Relaxed structures: Ga2NP

In Ga2NP, every Ga atom was replaced by Al or In. Each began in the structure of Ga2NP, and the atoms and the lattice relaxed within its symmetry.

Al2NP (P3m1), relaxed in PBEsol (Quantum ESPRESSO):
{"group": "P3m1", "cell": {"a": 3.483, "c": 17.078}, "sites": [["Al", "1a", 0, 0, 0.2128], ["Al", "1a", 0, 0, 0.4834], ["Al", "1a", 0, 0, 0.8181], ["Al", "1b", "1/3", "2/3", 0.0147], ["Al", "1b", "1/3", "2/3", 0.3483], ["Al", "1b", "1/3", "2/3", 0.6209], ["N", "1a", 0, 0, 0.3736], ["N", "1b", "1/3", "2/3", 0.2384], ["N", "1b", "1/3", "2/3", 0.5094], ["P", "1a", 0, 0, 0.0736], ["P", "1a", 0, 0, 0.6801], ["P", "1b", "1/3", "2/3", 0.8766]]}

In2NP (P3m1), relaxed in PBEsol (Quantum ESPRESSO):
{"group": "P3m1", "cell": {"a": 3.831, "c": 18.844}, "sites": [["In", "1a", 0, 0, 0.2037], ["In", "1a", 0, 0, 0.4872], ["In", "1a", 0, 0, 0.8203], ["In", "1b", "1/3", "2/3", 0.0107], ["In", "1b", "1/3", "2/3", 0.346], ["In", "1b", "1/3", "2/3", 0.6305], ["N", "1a", 0, 0, 0.3727], ["N", "1b", "1/3", "2/3", 0.2315], ["N", "1b", "1/3", "2/3", 0.5156], ["P", "1a", 0, 0, 0.0673], ["P", "1a", 0, 0, 0.6874], ["P", "1b", "1/3", "2/3", 0.8772]]}

Al2NP (P3m1), held on the lattice of Ga2NP, relaxed in PBEsol (Quantum ESPRESSO):
{"group": "P3m1", "cell": {"a": 3.513, "c": 17.347}, "sites": [["Al", "1a", 0, 0, 0.2118], ["Al", "1a", 0, 0, 0.4834], ["Al", "1a", 0, 0, 0.8182], ["Al", "1b", "1/3", "2/3", 0.0143], ["Al", "1b", "1/3", "2/3", 0.3478], ["Al", "1b", "1/3", "2/3", 0.6214], ["N", "1a", 0, 0, 0.3744], ["N", "1b", "1/3", "2/3", 0.2387], ["N", "1b", "1/3", "2/3", 0.5107], ["P", "1a", 0, 0, 0.0728], ["P", "1a", 0, 0, 0.6803], ["P", "1b", "1/3", "2/3", 0.8763]]}
